Computed properties of BaCa3Mg4Bi8 (I4mm)

This crystal was modelled from BaMgBi2 (P4/nmm) by replacing 75% of the Ba by Ca in an ordered pattern.

Structure relaxed by r2SCAN in the program VASP. Relaxed separately: PBEsol (Quantum ESPRESSO), the machine-learned potential SevenNet-0 and optPBE-vdW (VASP).

Computing times, on virtual CPUs of a shared AMD EPYC server
Method | k-points | One run
r2SCAN (VASP) | 4×4×4 | not given
PBEsol (Quantum ESPRESSO) | 4×4×4 | 6.3 min on 16 CPUs
optPBE-vdW (VASP) | 4×4×4 | not given
HSE06 (VASP) | 2×2×2 | not given
SevenNet-0 | n/a | under 1 s on 1 CPU
One run is the wall time to compute the 16-atom cell from scratch, at fixed geometry with those k-points, plus any analysis of its bands, orbitals and charges, which differs between methods.

optPBE-vdW is a nonlocal van der Waals functional whose exchange was fitted to molecular dimers.

Formation energy (eV/atom): r2SCAN gives −0.667, PBEsol gives −0.579, SevenNet-0 gives −0.563, optPBE-vdW gives −0.584
Volume per atom (Å³): r2SCAN gives 31.28, PBEsol gives 30.01, SevenNet-0 gives 31.84, optPBE-vdW gives 31.70
Bulk modulus (GPa): SevenNet-0 gives 22

It has no band gap in r2SCAN. The hybrid PBE0 in the program VASP has no result, as it ends with partly filled bands, in which exact exchange at long range can trap a run.

At 0 K, SevenNet-0 finds a vibration that is very soft or unstable. Its r2SCAN energy of mixing from BaMgBi2 and CaMgBi2 in the P4/nmm structure is +9 meV/atom.

The crystal is tetragonal (I4mm). Its primitive cell in extended XYZ format, in Å:
16
Lattice="-4.5912 4.5912 0 -4.5912 -4.5912 0 4.5912 0 11.8717" pbc="T T T"
Mg 0 0.001 0.061
Mg -4.591 -0.001 0.061
Mg -2.297 -2.296 0.061
Mg -2.294 2.296 0.061
Ca -6.887 0 3.309
Ca -2.296 0 3.309
Ca 0 2.296 8.429
Ba 0 -2.296 8.608
Bi 0 0.029 5.824
Bi -4.591 -0.029 5.824
Bi -2.325 -2.296 5.824
Bi -2.267 2.296 5.824
Bi 2.296 0 10.07
Bi -2.296 0 10.07
Bi -4.591 -2.296 1.953
Bi -4.591 2.296 1.943